Computed properties of Cu2CaGeS2Se2 (C2)

This crystal was built from Cu2CdGeS2Se2 (C2) by replacing Cd by Ca.

Structure relaxed by HSE06 in the program VASP. Also run on that structure: TASK (GPAW). Relaxed separately: r2SCAN (VASP) and the machine-learned potential MACE-MPA-0.

Computing times, on virtual CPUs of a shared Intel Xeon server
Method | k-points | One run
HSE06 (VASP) | 3×3×3 | not given
r2SCAN (VASP) | 6×6×6 | not given
TASK (GPAW) | 6×6×6 | 10 min on 2 CPUs
HSE12 (VASP) | 3×3×3 | not given
MACE-MPA-0 | n/a | under 1 s on 1 CPU
One run is the wall time to compute the 8-atom cell from scratch, at fixed geometry with those k-points, plus any analysis of its bands, orbitals and charges, which differs between methods. Semilocal runs correct the energies, forces and stresses of HSE06 (VASP) for a coarse k-mesh, and a single run's time leaves them out.

The formation energy's elemental references include the S8 molecule. TASK is a meta-GGA for band gaps, whose exchange depends strongly on the kinetic energy density, with LDA correlation. The HSE06 k-mesh is coarse, which can put its gap about 0.05 eV off.

Monoclinic, C2 (No. 5), with a = 11.355 Å, b = 6.048 Å, c = 6.073 Å, β = 120.7°
S 4c (0.1374, 0.221, 0.425)
Cu 4c (0.2499, 0.499, 0.726)
Ge 2b (0, 0.014, 1/2)
Se 4c (0.3565, 0.294, 0.142)
Ca 2a (0, 0.485, 0)

Ca has 2 S at 2.74 and 2 Se at 2.88 Å; Cu has 2 S at 2.33 to 2.34 and 2 Se at 2.50 to 2.51 Å; Ge has 2 S at 2.22 and 2 Se at 2.35 Å.

Property | Method and value
Band gap (eV) | HSE06 gives 2.20, r2SCAN gives 1.33, TASK gives 1.83
Formation energy (eV/atom) | HSE06 gives −0.818, r2SCAN gives −0.803, MACE-MPA-0 gives −0.691
Volume per atom (Å³) | HSE06 gives 22.41, r2SCAN gives 22.08, MACE-MPA-0 gives 22.45
Bulk modulus (GPa) | MACE-MPA-0 gives 47
Harmonic-mean electron mass (m_e) | r2SCAN gives 0.224, TASK gives 0.820
Harmonic-mean hole mass (m_e) | r2SCAN gives 0.87

In HSE06 the gap is indirect. Local-orbital LDA in the program GPAW disagrees on the band gap, giving 0.77 eV.

At 0 K, MACE-MPA-0 finds it unstable, with imaginary vibration in a supercell of 64 atoms (down to 46i cm⁻¹).